Relaxed structures: Ni4GeSi

In Ni4GeSi, every Ni atom was replaced by Co, Pd or Pt. Each began in the structure of Ni4GeSi, and the atoms and the lattice relaxed within its symmetry.

Pt4GeSi (P-6m2), held on the lattice of Ni4GeSi, relaxed in PBE (VASP):
{"group": "P-6m2", "cell": {"a": 3.972, "c": 5.048}, "sites": [["Ge", "1c", "1/3", "2/3", 0], ["Pt", "1a", 0, 0, 0], ["Pt", "1d", "1/3", "2/3", 0.5], ["Pt", "2i", "2/3", "1/3", 0.2521], ["Si", "1b", 0, 0, 0.5]]}
